Relaxed structures: CuAlS2

Hydrostatic pressure was applied to CuAlS2. The atoms and the lattice relaxed at each pressure.

CuAlS2 (P-4m2), relaxed in MS-B86bl (VASP):
{"group": "P-4m2", "cell": {"a": 3.728, "c": 5.347}, "sites": [["Al", "1c", 0.5, 0.5, 0.5], ["Cu", "1a", 0, 0, 0], ["S", "2g", 0, 0.5, 0.2529]]}

CuAlS2 (P-4m2), relaxed in AM05 (SIESTA):
{"group": "P-4m2", "cell": {"a": 3.718, "c": 5.319}, "sites": [["Al", "1c", 0.5, 0.5, 0.5], ["Cu", "1a", 0, 0, 0], ["S", "2g", 0, 0.5, 0.2494]]}

CuAlS2 (P-4m2), at 3 GPa, relaxed in r2SCAN (VASP):
{"group": "P-4m2", "cell": {"a": 3.672, "c": 5.257}, "sites": [["Al", "1c", 0.5, 0.5, 0.5], ["Cu", "1a", 0, 0, 0], ["S", "2g", 0, 0.5, 0.252]]}

CuAlS2 (P-4m2), at 3 GPa, relaxed in PBEsol (VASP):
{"group": "P-4m2", "cell": {"a": 3.666, "c": 5.208}, "sites": [["Al", "1c", 0.5, 0.5, 0.5], ["Cu", "1a", 0, 0, 0], ["S", "2g", 0, 0.5, 0.2479]]}

CuAlS2 (P-4m2), at 3 GPa, relaxed in MS-B86bl (VASP):
{"group": "P-4m2", "cell": {"a": 3.692, "c": 5.279}, "sites": [["Al", "1c", 0.5, 0.5, 0.5], ["Cu", "1a", 0, 0, 0], ["S", "2g", 0, 0.5, 0.2516]]}

CuAlS2 (P-4m2), at 3 GPa, relaxed in AM05 (SIESTA):
{"group": "P-4m2", "cell": {"a": 3.68, "c": 5.257}, "sites": [["Al", "1c", 0.5, 0.5, 0.5], ["Cu", "1a", 0, 0, 0], ["S", "2g", 0, 0.5, 0.2485]]}

CuAlS2 (P-4m2), at 6 GPa, relaxed in r2SCAN (VASP):
{"group": "P-4m2", "cell": {"a": 3.642, "c": 5.201}, "sites": [["Al", "1c", 0.5, 0.5, 0.5], ["Cu", "1a", 0, 0, 0], ["S", "2g", 0, 0.5, 0.251]]}

CuAlS2 (P-4m2), at 6 GPa, relaxed in PBEsol (VASP):
{"group": "P-4m2", "cell": {"a": 3.637, "c": 5.154}, "sites": [["Al", "1c", 0.5, 0.5, 0.5], ["Cu", "1a", 0, 0, 0], ["S", "2g", 0, 0.5, 0.2472]]}

CuAlS2 (P-4m2), at 6 GPa, relaxed in MS-B86bl (VASP):
{"group": "P-4m2", "cell": {"a": 3.66, "c": 5.22}, "sites": [["Al", "1c", 0.5, 0.5, 0.5], ["Cu", "1a", 0, 0, 0], ["S", "2g", 0, 0.5, 0.2505]]}

CuAlS2 (P-4m2), at 6 GPa, relaxed in AM05 (SIESTA):
{"group": "P-4m2", "cell": {"a": 3.648, "c": 5.2}, "sites": [["Al", "1c", 0.5, 0.5, 0.5], ["Cu", "1a", 0, 0, 0], ["S", "2g", 0, 0.5, 0.2477]]}

CuAlS2 (P-4m2), at 9 GPa, relaxed in r2SCAN (VASP):
{"group": "P-4m2", "cell": {"a": 3.615, "c": 5.15}, "sites": [["Al", "1c", 0.5, 0.5, 0.5], ["Cu", "1a", 0, 0, 0], ["S", "2g", 0, 0.5, 0.2502]]}

CuAlS2 (P-4m2), at 9 GPa, relaxed in PBEsol (VASP):
{"group": "P-4m2", "cell": {"a": 3.61, "c": 5.105}, "sites": [["Al", "1c", 0.5, 0.5, 0.5], ["Cu", "1a", 0, 0, 0], ["S", "2g", 0, 0.5, 0.2466]]}

CuAlS2 (P-4m2), at 9 GPa, relaxed in LDA (GPAW):
{"group": "P-4m2", "cell": {"a": 3.591, "c": 5.064}, "sites": [["Al", "1c", 0.5, 0.5, 0.5], ["Cu", "1a", 0, 0, 0], ["S", "2g", 0, 0.5, 0.2457]]}

CuAlS2 (P-4m2), at 9 GPa, relaxed in MS-B86bl (VASP):
{"group": "P-4m2", "cell": {"a": 3.634, "c": 5.167}, "sites": [["Al", "1c", 0.5, 0.5, 0.5], ["Cu", "1a", 0, 0, 0], ["S", "2g", 0, 0.5, 0.2497]]}

CuAlS2 (P-4m2), at 9 GPa, relaxed in AM05 (SIESTA):
{"group": "P-4m2", "cell": {"a": 3.62, "c": 5.153}, "sites": [["Al", "1c", 0.5, 0.5, 0.5], ["Cu", "1a", 0, 0, 0], ["S", "2g", 0, 0.5, 0.2471]]}
